Relaxed structures: CrN

In CrN, one Cr atom in 16 was replaced by Sc, Ru or Ir. All runs used one cell of 32 atoms, in which the atoms and the lattice relaxed.

Sc substituting for Cr in CrN (Fm-3m), 1 in 16, spin-polarized, not the ground state, relaxed in r2SCAN:
{"group": "Im-3m", "cell": {"a": 8.398}, "sites": [["Cr", "6b", 0, 0, 0.5], ["Cr", "24h", 0, 0.2507, 0.2507], ["N", "8c", 0.25, 0.25, 0.25], ["N", "12d", 0, 0.25, 0.5], ["N", "12e", 0, 0, 0.2582], ["Sc", "2a", 0, 0, 0]]}

Sc substituting for Cr in CrN (Fm-3m), 1 in 16, spin-polarized, not the ground state, relaxed in PBEsol:
{"group": "Im-3m", "cell": {"a": 8.163}, "sites": [["Cr", "6b", 0, 0, 0.5], ["Cr", "24h", 0, 0.2527, 0.2527], ["N", "8c", 0.25, 0.25, 0.25], ["N", "12d", 0, 0.25, 0.5], ["N", "12e", 0, 0, 0.2594], ["Sc", "2a", 0, 0, 0]]}

Sc substituting for Cr in CrN (Fm-3m), 1 in 16, spin-polarized, not the ground state, relaxed in HSE06:
{"group": "Im-3m", "cell": {"a": 8.392}, "sites": [["Cr", "6b", 0, 0, 0.5], ["Cr", "24h", 0, 0.2507, 0.2507], ["N", "8c", 0.25, 0.25, 0.25], ["N", "12d", 0, 0.25, 0.5], ["N", "12e", 0, 0, 0.2573], ["Sc", "2a", 0, 0, 0]]}

Ru substituting for Cr in CrN (Fm-3m), 1 in 16, spin-polarized, not the ground state, relaxed in r2SCAN:
{"group": "Im-3m", "cell": {"a": 8.374}, "sites": [["Cr", "6b", 0, 0, 0.5], ["Cr", "24h", 0, 0.2493, 0.2493], ["N", "8c", 0.25, 0.25, 0.25], ["N", "12d", 0, 0.25, 0.5], ["N", "12e", 0, 0, 0.2552], ["Ru", "2a", 0, 0, 0]]}

Ru substituting for Cr in CrN (Fm-3m), 1 in 16, spin-polarized, not the ground state, relaxed in PBEsol:
{"group": "Im-3m", "cell": {"a": 8.147}, "sites": [["Cr", "6b", 0, 0, 0.5], ["Cr", "24h", 0, 0.2536, 0.2536], ["N", "8c", 0.25, 0.25, 0.25], ["N", "12d", 0, 0.25, 0.5], ["N", "12e", 0, 0, 0.2558], ["Ru", "2a", 0, 0, 0]]}

Ir substituting for Cr in CrN (Fm-3m), 1 in 16, spin-polarized, not the ground state, relaxed in r2SCAN:
{"group": "Im-3m", "cell": {"a": 8.393}, "sites": [["Cr", "6b", 0, 0, 0.5], ["Cr", "24h", 0, 0.2503, 0.2503], ["Ir", "2a", 0, 0, 0], ["N", "8c", 0.25, 0.25, 0.25], ["N", "12d", 0, 0.25, 0.5], ["N", "12e", 0, 0, 0.2538]]}

Ir substituting for Cr in CrN (Fm-3m), 1 in 16, spin-polarized, not the ground state, relaxed in PBEsol:
{"group": "Im-3m", "cell": {"a": 8.162}, "sites": [["Cr", "6b", 0, 0, 0.5], ["Cr", "24h", 0, 0.2567, 0.2567], ["Ir", "2a", 0, 0, 0], ["N", "8c", 0.25, 0.25, 0.25], ["N", "12d", 0, 0.25, 0.5], ["N", "12e", 0, 0, 0.2541]]}

Ir substituting for Cr in CrN (Fm-3m), 1 in 16, spin-polarized, not the ground state, relaxed in HSE06:
{"group": "Im-3m", "cell": {"a": 8.366}, "sites": [["Cr", "6b", 0, 0, 0.5], ["Cr", "24h", 0, 0.2502, 0.2502], ["Ir", "2a", 0, 0, 0], ["N", "8c", 0.25, 0.25, 0.25], ["N", "12d", 0, 0.25, 0.5], ["N", "12e", 0, 0, 0.2537]]}
